Relaxed structures from a DFT study of Cr on In's site in In2O3 (Ia-3)

They can include metastable forms and reference structures, such as a clean host or a free molecule. Learned potentials proposed many of the starting structures, and made any amorphous part.

A periodic cell (CrIn31O48, charge +3), relaxed in r2SCAN:
80
Lattice="0 0 -10.1568 0 10.1568 0 10.1568 0 0" pbc="T T T"
In 5.094 0.019 -10.15
In 0.006 5.09 -10.155
In 7.638 2.207 -10.079
In 2.538 2.895 -10.105
In 2.596 7.956 -10.112
O 8.948 9.017 -9.553
O 3.676 1.358 -9.224
O 6.531 3.764 -9.183
O 1.432 6.476 -9.2
O 9.309 1.288 -8.907
O 1.236 9.339 -8.901
O 0.953 3.702 -8.811
O 8.819 6.204 -8.766
O 6.046 6.536 -8.845
O 4.081 8.773 -8.803
O 6.459 0.977 -8.728
O 3.737 4.125 -8.725
In 0.079 7.649 -7.961
In 5.084 2.577 -7.949
In 2.863 0.041 -7.638
In 7.981 0.063 -7.592
In 2.215 5.083 -7.589
In 7.283 5.126 -7.622
In 0.031 2.523 -7.301
In 5.061 7.625 -7.278
O 8.832 4.116 -6.563
O 1.351 0.949 -6.451
O 3.738 6.063 -6.501
O 9.187 8.766 -6.528
O 6.433 9.2 -6.534
O 4.11 1.436 -6.443
O 6.06 3.676 -6.432
O 0.984 6.529 -6.416
O 8.77 1.366 -6.066
O 1.431 3.721 -6.052
O 6.487 6.431 -6.068
O 3.617 8.836 -6.055
In 0.003 0.006 -5.072
In 5.078 0.011 -5.111
In 2.574 2.215 -5.081
In 7.612 2.895 -5.116
In 0.002 5.067 -5.111
In 5.076 5.077 -5.091
In 2.553 7.273 -5.06
In 7.589 7.955 -5.122
O 8.711 6.417 -4.156
O 6.525 1.33 -4.122
O 3.671 3.73 -4.103
O 1.399 8.801 -4.016
O 9.189 3.642 -3.754
O 6.425 4.102 -3.677
O 4.096 6.485 -3.739
O 6.021 8.717 -3.749
O 8.8 9.201 -3.682
O 3.76 0.98 -3.645
O 0.984 1.405 -3.618
O 1.328 6.026 -3.643
In 10.107 7.568 -2.951
In 5.121 2.549 -2.88
In 2.236 0.016 -2.571
In 7.946 5.058 -2.584
In 7.229 10.11 -2.581
In 2.888 5.045 -2.549
In 0 2.581 -2.206
In 5.06 7.583 -2.222
O 6.423 6.027 -1.453
O 1.359 4.027 -1.401
O 9.21 6.473 -1.373
O 3.645 9.191 -1.398
O 8.991 0.695 -1.298
O 6.183 1.409 -1.345
O 4.111 3.613 -1.328
O 0.716 8.883 -1.24
O 8.754 3.651 -0.978
O 3.642 6.419 -0.979
O 6.478 8.803 -0.959
O 1.22 1.168 -0.677
Cr 10.121 10.064 -0.181
In 7.591 7.243 -0.064
In 5.077 5.071 -0.005

A periodic cell (CrIn31O48, charge +1, atomic moments summing to 1.8 μB), relaxed in r2SCAN:
80
Lattice="0 0 -10.1568 0 10.1568 0 10.1568 0 0" pbc="T T T"
Cr 0.005 0.004 -10.155
In 7.644 2.161 -10.12
In 2.522 2.877 -10.127
O 8.862 8.923 -9.368
O 3.675 1.353 -9.205
O 6.522 3.737 -9.187
O 1.419 6.478 -9.195
O 9.341 1.305 -8.897
O 1.244 9.376 -8.887
O 0.956 3.691 -8.804
O 6.051 6.531 -8.833
O 4.039 8.745 -8.819
O 6.451 0.963 -8.732
O 3.731 4.119 -8.727
O 8.813 6.109 -8.749
In 5.089 2.555 -7.957
In 0.022 7.645 -7.996
In 2.871 0.028 -7.631
In 2.199 5.095 -7.605
In 7.278 5.099 -7.623
In 7.992 10.146 -7.65
In 0.022 2.524 -7.288
In 5.057 7.623 -7.284
O 1.353 0.956 -6.471
O 8.826 4.107 -6.528
O 3.734 6.057 -6.498
O 9.196 8.736 -6.481
O 6.425 9.188 -6.529
O 4.112 1.431 -6.426
O 6.054 3.663 -6.424
O 0.968 6.525 -6.428
O 8.744 1.343 -6.097
O 6.493 6.423 -6.059
O 3.63 8.829 -6.056
O 1.427 3.731 -6.043
In 5.077 -0.001 -5.081
In 10.155 -0.001 -5.081
In 2.549 2.2 -5.062
In 7.618 2.877 -5.1
In 5.077 5.078 -5.081
In 10.155 5.079 -5.081
In 2.535 7.279 -5.063
In 7.605 7.956 -5.099
O 6.524 1.327 -4.106
O 3.661 3.732 -4.103
O 8.727 6.425 -4.118
O 1.41 8.812 -4.067
O 0.959 1.419 -3.678
O 9.185 3.631 -3.735
O 6.42 4.099 -3.664
O 4.1 6.493 -3.738
O 6.043 8.725 -3.737
O 8.802 9.2 -3.689
O 3.729 0.968 -3.633
O 1.328 6.049 -3.634
In 5.097 2.532 -2.878
In 10.134 7.633 -2.872
In 7.955 5.062 -2.558
In 2.163 0.007 -2.514
In 2.876 5.056 -2.54
In 7.285 10.128 -2.529
In 10.127 2.51 -2.166
In 5.066 7.601 -2.206
O 1.341 4.044 -1.414
O 6.423 6.038 -1.434
O 9.199 6.466 -1.357
O 3.706 9.194 -1.431
O 8.907 0.786 -1.275
O 6.112 1.411 -1.343
O 4.102 3.625 -1.329
O 0.823 8.847 -1.266
O 8.734 3.681 -0.966
O 3.632 6.418 -0.976
O 6.478 8.803 -0.958
O 1.29 1.231 -0.787
In 5.077 0 -0.003
In 5.078 5.078 -0.003
In 10.155 5.078 -0.003
In 7.632 7.282 -0.034
In 2.511 7.993 -0.045

A periodic cell (CrIn31O48, charge -1, atomic moments summing to 2 μB), relaxed in r2SCAN:
80
Lattice="0 0 -10.1568 0 10.1568 0 10.1568 0 0" pbc="T T T"
In 7.656 2.156 -10.131
In 2.514 2.861 -10.146
O 8.831 8.875 -9.306
O 3.674 1.348 -9.199
O 6.519 3.73 -9.19
O 1.431 6.444 -9.198
O 9.304 1.323 -8.878
O 0.959 3.675 -8.811
O 6.055 6.521 -8.828
O 4.071 8.736 -8.823
O 1.28 9.305 -8.835
O 6.444 0.961 -8.728
O 3.734 4.109 -8.731
O 8.819 6.084 -8.738
In 5.089 2.543 -7.962
In 0.026 7.657 -8.003
In 7.999 10.129 -7.659
In 2.86 0.013 -7.643
In 2.196 5.089 -7.616
In 7.282 5.089 -7.627
In 0.012 2.515 -7.298
In 5.066 7.624 -7.285
O 1.347 0.96 -6.484
O 8.825 4.1 -6.523
O 3.736 6.053 -6.502
O 6.425 9.188 -6.523
O 4.109 1.427 -6.424
O 6.053 3.657 -6.422
O 0.968 6.52 -6.429
O 9.194 8.724 -6.446
O 8.735 1.336 -6.087
O 6.498 6.418 -6.057
O 3.635 8.826 -6.059
O 1.426 3.734 -6.049
In -0.001 -0.001 -5.081
In 5.077 0 -5.081
In 2.541 2.197 -5.069
In 7.623 2.874 -5.091
In 5.077 5.078 -5.081
In 10.155 5.079 -5.081
In 2.531 7.283 -5.07
In 7.612 7.959 -5.092
O 6.52 1.331 -4.103
O 3.656 3.737 -4.105
O 8.728 6.422 -4.112
O 1.42 8.82 -4.075
O 0.959 1.431 -3.715
O 9.187 3.636 -3.733
O 6.418 4.102 -3.66
O 4.101 6.499 -3.74
O 6.045 8.729 -3.737
O 8.807 9.196 -3.678
O 3.729 0.969 -3.639
O 1.33 6.055 -3.639
In 5.088 2.533 -2.876
In 10.143 7.641 -2.864
In 2.155 0.027 -2.503
In 2.873 5.067 -2.535
In 7.958 5.067 -2.546
In 7.295 10.143 -2.518
In 10.128 2.5 -2.159
In 5.066 7.613 -2.2
O 1.335 4.073 -1.423
O 6.421 6.047 -1.43
O 9.196 6.481 -1.351
O 3.712 9.196 -1.434
O 8.874 0.853 -1.327
O 6.083 1.42 -1.339
O 4.1 3.635 -1.333
O 0.852 8.832 -1.284
O 8.724 3.713 -0.963
O 3.635 6.426 -0.971
O 6.481 8.808 -0.962
O 1.323 1.281 -0.855
In 5.077 0 -0.003
Cr 10.156 0 -0.002
In 5.077 5.078 -0.003
In 10.155 5.078 -0.002
In 7.64 7.295 -0.015
In 2.499 8 -0.031

A periodic cell (CrIn31O48, atomic moments summing to 2.7 μB), relaxed in r2SCAN:
80
Lattice="0 0 -10.1568 0 10.1568 0 10.1568 0 0" pbc="T T T"
In 7.655 2.155 -10.133
In 2.515 2.862 -10.147
O 8.828 8.874 -9.304
O 3.675 1.35 -9.199
O 6.518 3.728 -9.19
O 1.429 6.444 -9.199
O 9.301 1.327 -8.876
O 0.959 3.676 -8.809
O 6.053 6.518 -8.826
O 4.073 8.736 -8.821
O 1.281 9.302 -8.833
O 6.443 0.96 -8.729
O 3.732 4.109 -8.733
O 8.817 6.082 -8.738
In 5.088 2.542 -7.963
In 0.025 7.656 -8.004
In 8 10.13 -7.658
In 2.861 0.012 -7.643
In 2.195 5.089 -7.617
In 7.279 5.088 -7.626
In 0.011 2.516 -7.297
In 5.067 7.624 -7.284
O 1.349 0.96 -6.483
O 8.822 4.102 -6.52
O 3.736 6.052 -6.502
O 6.426 9.188 -6.522
O 4.108 1.426 -6.426
O 6.051 3.657 -6.422
O 0.968 6.519 -6.431
O 9.195 8.726 -6.447
O 8.735 1.338 -6.084
O 6.498 6.419 -6.055
O 3.637 8.823 -6.056
O 1.425 3.733 -6.05
In -0.001 -0.001 -5.081
In 5.077 0 -5.081
In 2.541 2.196 -5.069
In 7.623 2.876 -5.091
In 5.077 5.078 -5.081
In 10.155 5.078 -5.082
In 2.532 7.28 -5.071
In 7.612 7.96 -5.092
O 6.517 1.333 -4.105
O 3.656 3.736 -4.107
O 8.73 6.423 -4.112
O 1.419 8.818 -4.077
O 0.959 1.429 -3.714
O 9.187 3.637 -3.731
O 6.419 4.104 -3.66
O 4.103 6.499 -3.739
O 6.046 8.731 -3.736
O 8.806 9.196 -3.679
O 3.727 0.969 -3.639
O 1.332 6.054 -3.642
In 5.087 2.533 -2.879
In 10.143 7.64 -2.865
In 2.154 0.025 -2.503
In 2.875 5.068 -2.536
In 7.96 5.067 -2.545
In 7.293 10.144 -2.518
In 10.13 2.5 -2.158
In 5.066 7.614 -2.198
O 1.337 4.074 -1.423
O 6.422 6.046 -1.428
O 9.196 6.48 -1.352
O 3.711 9.196 -1.432
O 8.873 0.855 -1.33
O 6.081 1.421 -1.341
O 4.101 3.638 -1.336
O 0.854 8.829 -1.285
O 8.725 3.712 -0.963
O 3.636 6.428 -0.972
O 6.48 8.807 -0.962
O 1.326 1.282 -0.857
In 5.077 0 -0.003
Cr 10.155 0 -0.003
In 5.077 5.078 -0.003
In 10.155 5.078 -0.003
In 7.639 7.294 -0.015
In 2.5 8.001 -0.028

A periodic cell (CrIn31O48, charge +2, atomic moments summing to 0.9 μB), relaxed in r2SCAN:
80
Lattice="0 0 -10.1568 0 10.1568 0 10.1568 0 0" pbc="T T T"
In 7.627 2.186 -10.089
In 2.53 2.884 -10.125
O 8.872 8.898 -9.348
O 3.683 1.356 -9.206
O 6.519 3.748 -9.181
O 1.397 6.544 -9.184
O 9.329 1.307 -8.916
O 1.157 9.545 -8.94
O 0.955 3.709 -8.804
O 8.795 6.08 -8.761
O 6.04 6.542 -8.834
O 3.978 8.751 -8.819
O 6.451 0.963 -8.73
O 3.727 4.127 -8.727
In 10.118 7.601 -7.972
In 5.084 2.569 -7.95
In 2.901 0.055 -7.613
In 2.201 5.103 -7.598
In 7.266 5.102 -7.611
In 7.981 10.138 -7.64
In 0.024 2.535 -7.287
In 5.043 7.622 -7.285
O 1.354 0.947 -6.489
O 8.825 4.108 -6.527
O 3.727 6.061 -6.493
O 9.195 8.737 -6.473
O 6.417 9.184 -6.532
O 4.121 1.442 -6.418
O 6.054 3.662 -6.421
O 0.962 6.524 -6.427
O 8.751 1.341 -6.109
O 6.485 6.425 -6.061
O 3.626 8.836 -6.055
O 1.429 3.727 -6.044
In 5.078 -0.001 -5.08
In 10.155 -0.001 -5.081
In 2.559 2.207 -5.064
In 7.621 2.874 -5.103
In 5.077 5.078 -5.081
In 10.155 5.078 -5.081
In 2.533 7.282 -5.059
In 7.595 7.948 -5.098
O 6.53 1.32 -4.105
O 3.669 3.731 -4.101
O 8.725 6.428 -4.118
O 1.404 8.814 -4.053
O 0.96 1.418 -3.688
O 9.192 3.632 -3.735
O 6.426 4.095 -3.669
O 4.1 6.494 -3.741
O 6.035 8.714 -3.744
O 8.801 9.209 -3.674
O 3.737 0.972 -3.629
O 1.329 6.048 -3.635
In 5.111 2.534 -2.877
In 10.13 7.621 -2.875
In 2.887 5.053 -2.552
In 7.954 5.055 -2.565
In 2.173 0.017 -2.522
In 7.257 10.101 -2.545
In 0.033 2.553 -2.189
In 5.072 7.586 -2.212
O 1.358 4.074 -1.402
O 6.428 6.03 -1.434
O 9.2 6.449 -1.358
O 3.704 9.192 -1.432
O 6.172 1.406 -1.344
O 4.114 3.614 -1.327
O 8.993 0.619 -1.222
O 0.828 8.85 -1.246
O 8.755 3.615 -0.979
O 3.637 6.406 -0.982
O 6.47 8.799 -0.955
O 1.282 1.258 -0.81
In 2.528 7.966 -0.076
Cr 0.002 0.003 -0.001
In 5.077 0 -0.004
In 5.078 5.077 -0.003
In 10.155 5.078 -0.003
In 7.624 7.274 -0.036

A periodic cell (CrIn31O48, charge +3), relaxed in r2SCAN:
80
Lattice="0 0 -10.1568 0 10.1568 0 10.1568 0 0" pbc="T T T"
In 5.132 10.08 -10.139
O 6.488 3.71 -9.157
O 1.423 6.509 -9.159
O 8.825 8.808 -9.175
O 6.039 6.492 -8.862
O 3.335 1.076 -8.839
O 9.189 1.408 -8.828
O 0.961 3.707 -8.824
O 4.039 8.796 -8.785
O 6.366 0.967 -8.721
O 3.729 3.986 -8.717
O 8.803 6.034 -8.738
O 1.505 9.318 -8.541
In 5.108 2.533 -7.874
In 10.103 7.55 -7.91
Cr 2.718 0 -7.619
In 7.967 0 -7.62
In 2.212 5.078 -7.62
In 7.263 5.077 -7.62
In 5.108 7.623 -7.368
In 10.104 2.606 -7.328
O 1.505 0.842 -6.697
O 4.038 1.357 -6.458
O 8.802 4.122 -6.502
O 3.729 6.169 -6.523
O 6.366 9.188 -6.519
O 6.037 3.662 -6.377
O 0.96 6.449 -6.416
O 9.187 8.747 -6.411
O 3.333 9.077 -6.402
O 8.826 1.347 -6.064
O 1.424 3.648 -6.079
O 6.489 6.445 -6.084
In 5.133 0.075 -5.101
In 7.645 2.899 -5.066
In 5.103 5.129 -5.058
In 10.151 5.052 -5.063
In 2.485 7.246 -5.083
In 7.605 7.944 -5.064
In 2.598 2.23 -5.047
In 10.13 10.138 -5.03
O 6.544 1.359 -4.109
O 3.681 3.773 -4.105
O 8.736 6.417 -4.115
O 1.468 8.823 -4.129
O 1.01 1.408 -3.787
O 4.084 6.556 -3.769
O 6.016 8.759 -3.772
O 3.775 0.968 -3.679
O 9.205 3.642 -3.74
O 1.332 6.041 -3.652
O 6.428 4.121 -3.647
O 8.82 9.166 -3.633
In 5.111 2.557 -2.87
In 0.007 7.607 -2.869
In 2.248 -0.001 -2.542
In 2.878 5.078 -2.542
In 7.975 5.078 -2.542
In 7.273 10.155 -2.541
In 0.007 2.548 -2.214
In 5.11 7.598 -2.213
O 8.82 0.988 -1.449
O 1.332 4.114 -1.431
O 6.428 6.034 -1.437
O 3.775 9.187 -1.406
O 6.016 1.395 -1.31
O 4.084 3.6 -1.315
O 9.205 6.514 -1.343
O 1.01 8.747 -1.295
O 1.468 1.332 -0.954
O 8.737 3.739 -0.969
O 3.681 6.382 -0.979
O 6.544 8.796 -0.972
In 10.13 0.018 -0.052
In 7.606 2.211 -0.019
In 2.486 2.91 0
In 5.104 5.027 -0.025
In 10.152 5.104 -0.02
In 7.644 7.256 -0.017
In 2.598 7.924 -0.037

A periodic cell (CrIn31O48, charge +1, atomic moments summing to 1.8 μB), relaxed in r2SCAN:
80
Lattice="0 0 -10.1568 0 10.1568 0 10.1568 0 0" pbc="T T T"
In 0.028 0.024 -10.147
In 2.514 2.872 -10.132
In 2.567 7.982 -10.138
In 5.073 10.155 -10.134
O 6.486 3.728 -9.176
O 1.425 6.466 -9.177
O 8.797 8.821 -9.185
O 3.485 1.198 -8.999
O 9.19 1.423 -8.819
O 0.96 3.677 -8.817
O 6.024 6.516 -8.836
O 6.406 0.975 -8.732
O 3.731 4.058 -8.726
O 8.807 6.057 -8.729
O 4.05 8.848 -8.736
O 1.481 9.29 -8.613
In 5.071 2.518 -7.932
In 0.012 7.619 -7.946
In 7.968 0 -7.619
In 2.195 5.078 -7.62
In 7.266 5.078 -7.62
Cr 2.862 10.152 -7.621
In 0.013 2.534 -7.292
In 5.071 7.636 -7.309
O 1.477 0.868 -6.624
O 4.052 1.307 -6.505
O 8.807 4.098 -6.511
O 3.731 6.099 -6.512
O 6.404 9.179 -6.508
O 6.024 3.638 -6.404
O 0.961 6.478 -6.422
O 9.189 8.732 -6.422
O 3.483 8.959 -6.243
O 8.795 1.334 -6.053
O 1.427 3.692 -6.062
O 6.487 6.427 -6.063
In 5.075 0.002 -5.106
In 2.567 2.171 -5.104
In 7.63 2.876 -5.082
In 5.08 5.096 -5.072
In 10.151 5.062 -5.078
In 2.513 7.284 -5.107
In 7.617 7.952 -5.075
In 0.029 10.132 -5.094
O 6.506 1.338 -4.127
O 3.656 3.736 -4.122
O 8.732 6.415 -4.112
O 1.448 8.81 -4.101
O 0.986 1.411 -3.776
O 4.088 6.534 -3.756
O 6.025 8.736 -3.754
O 3.751 0.957 -3.679
O 9.189 3.646 -3.741
O 6.419 4.11 -3.656
O 1.335 6.045 -3.664
O 8.823 9.183 -3.656
In 5.083 2.54 -2.889
In 0.005 7.615 -2.872
In 2.214 0 -2.542
In 7.275 0 -2.542
In 2.868 5.077 -2.542
In 7.962 5.078 -2.542
In 0.004 2.54 -2.212
In 5.082 7.615 -2.194
O 8.822 0.972 -1.427
O 1.334 4.11 -1.419
O 6.42 6.046 -1.428
O 3.75 9.198 -1.405
O 6.026 1.418 -1.33
O 4.088 3.621 -1.327
O 9.189 6.511 -1.342
O 0.986 8.744 -1.306
O 1.448 1.345 -0.98
O 8.732 3.741 -0.971
O 3.656 6.418 -0.963
O 6.506 8.818 -0.955
In 7.616 2.204 -0.009
In 5.08 5.059 -0.012
In 10.152 5.094 -0.005
In 7.629 7.279 -0.001

A periodic cell (CrIn31O48, charge -1, atomic moments summing to 3.4 μB), relaxed in r2SCAN:
80
Lattice="0 0 -10.1568 0 10.1568 0 10.1568 0 0" pbc="T T T"
In 0.047 0.021 -10.125
In 5.052 0.035 -10.141
In 2.524 2.876 -10.147
In 7.621 7.292 -10.147
In 2.564 7.998 -10.116
O 6.49 3.738 -9.186
O 1.431 6.443 -9.184
O 8.777 8.827 -9.187
O 3.525 1.293 -9.114
O 9.19 1.429 -8.816
O 0.959 3.67 -8.819
O 6.024 6.529 -8.822
O 6.417 0.982 -8.736
O 3.735 4.1 -8.732
O 8.812 6.065 -8.725
O 4.079 8.869 -8.729
O 1.447 9.248 -8.651
In 5.049 2.516 -7.96
In 0.036 7.641 -7.956
In 7.961 -0.001 -7.619
In 2.193 5.078 -7.62
In 7.268 5.077 -7.621
Cr 2.915 10.154 -7.619
In 0.037 2.513 -7.283
In 5.049 7.64 -7.282
O 1.444 0.906 -6.587
O 4.079 1.289 -6.511
O 8.811 4.089 -6.516
O 3.735 6.058 -6.506
O 6.415 9.175 -6.503
O 6.023 3.627 -6.418
O 0.959 6.484 -6.419
O 9.189 8.725 -6.424
O 8.776 1.327 -6.051
O 1.432 3.713 -6.054
O 6.491 6.416 -6.056
O 3.519 8.866 -6.132
In 2.564 2.155 -5.124
In 7.621 2.864 -5.092
In 5.074 5.078 -5.08
In 10.151 5.062 -5.084
In 2.524 7.281 -5.093
In 7.621 7.953 -5.08
In 0.047 10.134 -5.114
In 5.051 10.122 -5.1
O 6.494 1.326 -4.132
O 3.649 3.721 -4.129
O 8.731 6.413 -4.11
O 1.427 8.806 -4.086
O 0.98 1.42 -3.773
O 3.743 0.953 -3.673
O 9.181 3.645 -3.744
O 6.419 4.103 -3.66
O 1.332 6.043 -3.658
O 4.1 6.509 -3.74
O 6.037 8.722 -3.743
O 8.822 9.189 -3.664
In 5.075 2.535 -2.896
In 0 7.621 -2.868
In 7.278 -0.001 -2.541
In 2.873 5.078 -2.542
In 7.956 5.078 -2.542
In 2.198 10.156 -2.541
In 0 2.534 -2.214
In 5.076 7.62 -2.188
O 8.822 0.966 -1.418
O 1.333 4.114 -1.424
O 6.418 6.052 -1.424
O 3.743 9.2 -1.412
O 6.037 1.432 -1.341
O 4.099 3.647 -1.344
O 9.181 6.512 -1.339
O 0.98 8.735 -1.308
O 1.428 1.349 -0.996
O 8.731 3.742 -0.975
O 3.651 6.433 -0.954
O 6.494 8.83 -0.95
In 7.622 2.202 -0.003
In 5.075 5.077 -0.003
In 10.151 5.093 0.001

A periodic cell (CrIn31O48, atomic moments summing to 2.7 μB), relaxed in r2SCAN:
80
Lattice="0 0 -10.1568 0 10.1568 0 10.1568 0 0" pbc="T T T"
In 10.152 5.088 -10.154
In 0.046 0.017 -10.124
In 5.055 0.027 -10.139
In 2.523 2.873 -10.144
In 7.621 7.285 -10.146
In 2.563 7.996 -10.116
O 6.491 3.734 -9.184
O 1.43 6.439 -9.184
O 8.774 8.822 -9.187
O 3.527 1.288 -9.111
O 9.191 1.425 -8.813
O 0.959 3.668 -8.816
O 6.024 6.521 -8.819
O 6.418 0.977 -8.736
O 3.734 4.095 -8.731
O 8.81 6.061 -8.724
O 4.082 8.862 -8.728
O 1.446 9.245 -8.654
In 5.052 2.514 -7.959
In 0.037 7.639 -7.956
In 2.191 5.074 -7.618
In 7.267 5.074 -7.618
Cr 2.923 10.151 -7.619
In 7.963 10.153 -7.618
In 0.037 2.509 -7.28
In 5.05 7.634 -7.279
O 1.446 0.903 -6.583
O 4.081 1.287 -6.51
O 8.811 4.088 -6.512
O 3.734 6.052 -6.504
O 6.418 9.171 -6.5
O 6.024 3.626 -6.417
O 0.959 6.48 -6.42
O 9.19 8.724 -6.424
O 8.775 1.326 -6.051
O 1.431 3.709 -6.051
O 6.491 6.415 -6.052
O 3.528 8.859 -6.127
In 2.563 2.151 -5.121
In 7.622 2.863 -5.09
In 5.075 5.075 -5.078
In 10.152 5.06 -5.082
In 2.523 7.276 -5.093
In 7.622 7.952 -5.078
In 0.046 10.131 -5.113
In 5.055 10.121 -5.098
O 6.495 1.325 -4.128
O 3.651 3.717 -4.127
O 8.732 6.411 -4.108
O 1.427 8.802 -4.086
O 0.978 1.415 -3.769
O 3.742 0.95 -3.671
O 9.182 3.643 -3.741
O 6.42 4.101 -3.658
O 1.334 6.038 -3.657
O 4.1 6.505 -3.738
O 6.037 8.72 -3.74
O 8.82 9.185 -3.662
In 5.076 2.531 -2.894
In 0 7.617 -2.869
In 2.875 5.074 -2.539
In 7.958 5.074 -2.539
In 2.196 10.152 -2.54
In 7.277 10.153 -2.54
In 0 2.531 -2.211
In 5.075 7.616 -2.185
O 8.82 0.962 -1.417
O 1.334 4.11 -1.422
O 6.421 6.047 -1.421
O 3.742 9.197 -1.41
O 6.037 1.427 -1.339
O 4.1 3.644 -1.342
O 9.182 6.506 -1.339
O 0.978 8.732 -1.31
O 1.427 1.346 -0.994
O 8.732 3.737 -0.972
O 3.652 6.431 -0.952
O 6.495 8.822 -0.952
In 7.622 2.198 -0.001
In 5.075 5.072 -0.002

A periodic cell (CrIn31O48, charge +2, atomic moments summing to 0.9 μB), relaxed in r2SCAN:
80
Lattice="0 0 -10.1568 0 10.1568 0 10.1568 0 0" pbc="T T T"
In 2.58 7.964 -10.151
In 2.49 2.895 -10.143
In 5.118 10.108 -10.139
O 6.488 3.719 -9.166
O 1.428 6.477 -9.169
O 8.804 8.817 -9.182
O 3.346 1.123 -8.893
O 6.035 6.498 -8.852
O 9.185 1.419 -8.821
O 0.957 3.689 -8.819
O 4.071 8.832 -8.755
O 6.379 0.973 -8.727
O 3.731 4.006 -8.717
O 8.809 6.051 -8.732
O 1.494 9.297 -8.594
In 5.102 2.53 -7.895
In 10.146 7.596 -7.936
Cr 2.8 -0.001 -7.62
In 7.967 0 -7.62
In 2.201 5.078 -7.62
In 7.273 5.078 -7.62
In 10.146 2.56 -7.303
In 5.1 7.627 -7.345
O 1.496 0.858 -6.645
O 4.07 1.323 -6.487
O 8.809 4.105 -6.507
O 3.731 6.148 -6.523
O 6.378 9.183 -6.514
O 6.035 3.657 -6.386
O 0.957 6.466 -6.421
O 9.184 8.737 -6.419
O 3.347 9.03 -6.347
O 8.805 1.338 -6.057
O 1.428 3.678 -6.07
O 6.488 6.436 -6.073
In 5.117 0.047 -5.102
In 2.58 2.19 -5.089
In 7.641 2.889 -5.072
In 5.09 5.114 -5.063
In 10.151 5.057 -5.072
In 2.49 7.262 -5.097
In 7.614 7.947 -5.07
In 0.013 10.134 -5.076
O 6.53 1.352 -4.111
O 3.665 3.75 -4.117
O 8.734 6.416 -4.112
O 1.462 8.815 -4.114
O 0.998 1.408 -3.781
O 4.082 6.548 -3.765
O 6.018 8.748 -3.766
O 3.763 0.956 -3.687
O 9.197 3.645 -3.74
O 1.33 6.043 -3.658
O 8.825 9.177 -3.652
O 6.421 4.115 -3.65
In 5.092 2.548 -2.88
In 0.006 7.614 -2.869
In 2.229 -0.001 -2.542
In 7.283 -0.001 -2.542
In 2.87 5.078 -2.542
In 7.967 5.078 -2.542
In 0.006 2.54 -2.216
In 5.092 7.607 -2.203
O 8.825 0.978 -1.431
O 1.33 4.112 -1.426
O 6.421 6.04 -1.433
O 3.763 9.2 -1.398
O 6.019 1.406 -1.318
O 4.081 3.608 -1.318
O 9.196 6.511 -1.344
O 0.998 8.747 -1.303
O 1.462 1.34 -0.968
O 8.734 3.74 -0.971
O 3.666 6.405 -0.967
O 6.53 8.803 -0.972
In 0.013 0.021 -0.007
In 7.614 2.209 -0.013
In 5.09 5.041 -0.02
In 10.151 5.099 -0.011
In 7.64 7.266 -0.01

A periodic cell (CrIn31O48, charge +3), relaxed in HSE06:
80
Lattice="0 0 -10.1568 0 10.1568 0 10.1568 0 0" pbc="T T T"
In 5.166 10.028 -10.146
O 6.478 3.704 -9.15
O 1.412 6.511 -9.158
O 8.84 8.807 -9.17
O 6.057 6.463 -8.862
O 4.101 8.692 -8.89
O 9.176 1.411 -8.834
O 0.947 3.724 -8.828
O 3.309 1.026 -8.746
O 6.356 0.963 -8.721
O 3.713 3.958 -8.714
O 8.796 6.032 -8.743
O 1.511 9.285 -8.515
In 5.109 2.533 -7.85
In 10.085 7.526 -7.906
Cr 2.616 0.001 -7.619
In 7.972 0 -7.62
In 2.208 5.078 -7.62
In 7.257 5.077 -7.62
In 5.109 7.621 -7.391
In 10.085 2.629 -7.334
O 1.512 0.872 -6.721
O 8.796 4.124 -6.497
O 3.713 6.197 -6.526
O 3.309 9.13 -6.494
O 6.356 9.191 -6.519
O 4.1 1.461 -6.352
O 6.056 3.691 -6.378
O 0.948 6.432 -6.412
O 9.176 8.744 -6.406
O 8.84 1.348 -6.07
O 1.413 3.645 -6.083
O 6.479 6.451 -6.089
In 5.166 0.127 -5.094
In 7.645 2.909 -5.063
In 5.107 5.134 -5.056
In 10.146 5.05 -5.056
In 2.47 7.224 -5.073
In 7.594 7.94 -5.066
In 2.613 2.257 -5.03
In 10.11 10.135 -5.006
O 6.574 1.373 -4.089
O 3.686 3.795 -4.084
O 8.731 6.416 -4.107
O 1.465 8.813 -4.133
O 1.02 1.398 -3.792
O 4.085 6.559 -3.781
O 6.027 8.777 -3.779
O 9.204 3.644 -3.74
O 3.787 0.988 -3.649
O 6.425 4.117 -3.643
O 1.33 6.039 -3.648
O 8.822 9.157 -3.625
In 0.01 7.607 -2.865
In 5.114 2.558 -2.849
In 2.262 0 -2.542
In 7.28 -0.001 -2.542
In 2.884 5.078 -2.541
In 7.968 5.078 -2.542
In 0.009 2.549 -2.219
In 5.113 7.597 -2.234
O 8.822 0.998 -1.458
O 1.33 4.115 -1.435
O 6.425 6.038 -1.44
O 3.787 9.168 -1.435
O 6.027 1.377 -1.304
O 4.084 3.596 -1.303
O 9.205 6.512 -1.343
O 1.02 8.758 -1.29
O 8.731 3.74 -0.976
O 3.686 6.36 -1
O 6.574 8.782 -0.994
O 1.466 1.342 -0.95
In 10.11 0.021 -0.077
In 2.614 7.898 -0.053
In 7.594 2.215 -0.017
In 2.47 2.931 -0.01
In 5.106 5.021 -0.027
In 10.147 5.105 -0.027
In 7.645 7.246 -0.021
